Relaxed structures: Ga3AlSbP3

In Ga3AlSbP3, a fraction x of the Ga atoms was replaced by In. Every composition used one cell of 8 atoms with 3 of these sites, and the atoms and the lattice relaxed.

InGa2AlSbP3 (Pm), relaxed in r2SCAN:
{"group": "Pm", "cell": {"a": 6.638, "b": 4.041, "c": 7.036, "beta": 90.04}, "sites": [["Al", "1b", 0.0054, 0.5, 0.334], ["Ga", "1a", 0.511, 0, 0.1913], ["Ga", "1b", 0.5096, 0.5, 0.6391], ["In", "1a", 0.9715, 0, 0.8361], ["P", "1a", 0.8733, 0, 0.1899], ["P", "1b", 0.3724, 0.5, 0.3299], ["P", "1b", 0.8644, 0.5, 0.6434], ["Sb", "1a", 0.3884, 0, 0.8363]]}

InGa2AlSbP3 (Pm), relaxed in PBEsol:
{"group": "Pm", "cell": {"a": 6.613, "b": 4.029, "c": 7.007, "beta": 90.04}, "sites": [["Al", "1b", 0.0062, 0.5, 0.3338], ["Ga", "1a", 0.5113, 0, 0.1915], ["Ga", "1b", 0.5089, 0.5, 0.6386], ["In", "1a", 0.9707, 0, 0.8366], ["P", "1a", 0.8735, 0, 0.1902], ["P", "1b", 0.3728, 0.5, 0.3287], ["P", "1b", 0.8645, 0.5, 0.6441], ["Sb", "1a", 0.3881, 0, 0.8365]]}

In2GaAlSbP3 (Pm), relaxed in r2SCAN:
{"group": "Pm", "cell": {"a": 6.767, "b": 4.125, "c": 7.154, "beta": 90.28}, "sites": [["Al", "1b", 0.0052, 0.5, 0.3383], ["Ga", "1b", 0.5095, 0.5, 0.6407], ["In", "1a", 0.5117, 0, 0.1913], ["In", "1a", 0.9719, 0, 0.831], ["P", "1a", 0.8926, 0, 0.1878], ["P", "1b", 0.3614, 0.5, 0.3443], ["P", "1b", 0.86, 0.5, 0.644], ["Sb", "1a", 0.3837, 0, 0.8226]]}

In2GaAlSbP3 (Pm), relaxed in PBEsol:
{"group": "Pm", "cell": {"a": 6.738, "b": 4.112, "c": 7.122, "beta": 90.28}, "sites": [["Al", "1b", 0.0053, 0.5, 0.3381], ["Ga", "1b", 0.5093, 0.5, 0.6406], ["In", "1a", 0.5122, 0, 0.1914], ["In", "1a", 0.9712, 0, 0.8314], ["P", "1a", 0.8927, 0, 0.1876], ["P", "1b", 0.3619, 0.5, 0.3433], ["P", "1b", 0.8602, 0.5, 0.6447], ["Sb", "1a", 0.3833, 0, 0.8229]]}

In3AlSbP3 (Pm), relaxed in r2SCAN:
{"group": "Pm", "cell": {"a": 6.894, "b": 4.193, "c": 7.303, "beta": 90.01}, "sites": [["Al", "1b", 0.0048, 0.5, 0.6651], ["In", "1a", 0.5121, 0, 0.8077], ["In", "1a", 0.972, 0, 0.1653], ["In", "1b", 0.5105, 0.5, 0.3612], ["P", "1a", 0.8878, 0, 0.8109], ["P", "1b", 0.3542, 0.5, 0.6727], ["P", "1b", 0.8797, 0.5, 0.3559], ["Sb", "1a", 0.3749, 0, 0.1612]]}

In3AlSbP3 (Pm), relaxed in PBEsol:
{"group": "Pm", "cell": {"a": 6.861, "b": 4.174, "c": 7.272, "beta": 90.02}, "sites": [["Al", "1b", 0.0046, 0.5, 0.3348], ["In", "1a", 0.5134, 0, 0.1926], ["In", "1a", 0.9705, 0, 0.8354], ["In", "1b", 0.5103, 0.5, 0.638], ["P", "1a", 0.8883, 0, 0.1891], ["P", "1b", 0.3549, 0.5, 0.3262], ["P", "1b", 0.8797, 0.5, 0.6449], ["Sb", "1a", 0.3744, 0, 0.8392]]}
